Relaxed structures: LiAlO2

Hydrostatic pressure was applied to LiAlO2. The atoms and the lattice relaxed at each pressure.

LiAlO2 (R-3m), at 3 GPa, relaxed in PBE (VASP):
{"group": "R-3m", "cell": {"a": 2.81, "c": 14.191}, "sites": [["Al", "3b", 0, 0, 0.5], ["Li", "3a", 0, 0, 0], ["O", "6c", 0, 0, 0.2391]]}

LiAlO2 (R-3m), at 6 GPa, relaxed in PBE (VASP):
{"group": "R-3m", "cell": {"a": 2.796, "c": 14.06}, "sites": [["Al", "3b", 0, 0, 0.5], ["Li", "3a", 0, 0, 0], ["O", "6c", 0, 0, 0.2397]]}

LiAlO2 (R-3m), at 12 GPa, relaxed in PBE (VASP):
{"group": "R-3m", "cell": {"a": 2.771, "c": 13.829}, "sites": [["Al", "3b", 0, 0, 0.5], ["Li", "3a", 0, 0, 0], ["O", "6c", 0, 0, 0.2407]]}
